Zr2SSeTe2 (Pmm2)

Zr2SSeTe2 was modelled from Sn2SSeTe2 (C2; itself made from SnS2 by substitution) by rearranging the S and Se atoms into a pattern of space group P2, then replacing Sn by Zr.

Method
The geometry is from PBEsol (VASP, 500 eV cutoff) under symmetry constraints. Single-point runs followed with r2SCAN (VASP).

Computing times, on virtual CPUs of a shared Intel Xeon server
Method | k-points | One run
PBEsol (VASP) | 5×4×2 | 4.6 min on 1 CPU
r2SCAN (VASP) | 5×4×2 | 4.2 min on 2 CPUs
HSE06 (VASP) | 3×2×1 | 5.3 min on 4 CPUs
One run is the wall time to compute the 12-atom cell from scratch, at fixed geometry with those k-points, plus any analysis of its bands, orbitals and charges, which differs between methods.

An atom moved by 0.9 Å as the cell relaxed, so its bonds may not be those that it was built with. The cell's proportions changed by 54% as it relaxed. The formation energy's elemental references include the S8 molecule. Optical values are for the mean permittivity over polarisations, from direct transitions, broadened by 0.1 eV or more, and lack excitons, local fields and phonons. They have a k-mesh of their own (8×6×4), which can leave them a few per cent off. In tests on known crystals, the index and extinction at 193 nm were typically 0.1 off, and at times 0.6.

Properties
Property | PBEsol | r2SCAN
Formation energy (eV/atom) | −0.980 | n/a
Volume per atom (Å³) | 28.09 | n/a
Reflectance at 589 nm (%) | 42.1 | 36.8
Refractive index at 589 nm | 3.58 | 3.45
Extinction coefficient at 193 nm | 1.57 | 1.46

It has no band gap in PBEsol. The hybrid B1WC in the program VASP has no result, as it ends with partly filled bands, in which exact exchange at long range can trap a run. The machine-learned potential PET-OMat-S has no result, as it relaxes the parent to another structure.

Structure
{"space_group": "Pmm2 (No. 25)", "abc_angstrom": [3.661, 12.278, 7.5], "angles": [90, 90, 90], "sites": [["S", "1d", 0.5, 0.5, 0.3555], ["Se", "1a", 0, 0, 0.8347], ["S", "1b", 0, 0.5, 0.7404], ["Se", "1c", 0.5, 0, 0.2615], ["Zr", "2g", 0, 0.1324, 0.0943], ["Zr", "2h", 0.5, 0.3732, 0.5996], ["Te", "2h", 0.5, 0.2972, 0.9843], ["Te", "2g", 0, 0.2116, 0.4756]]}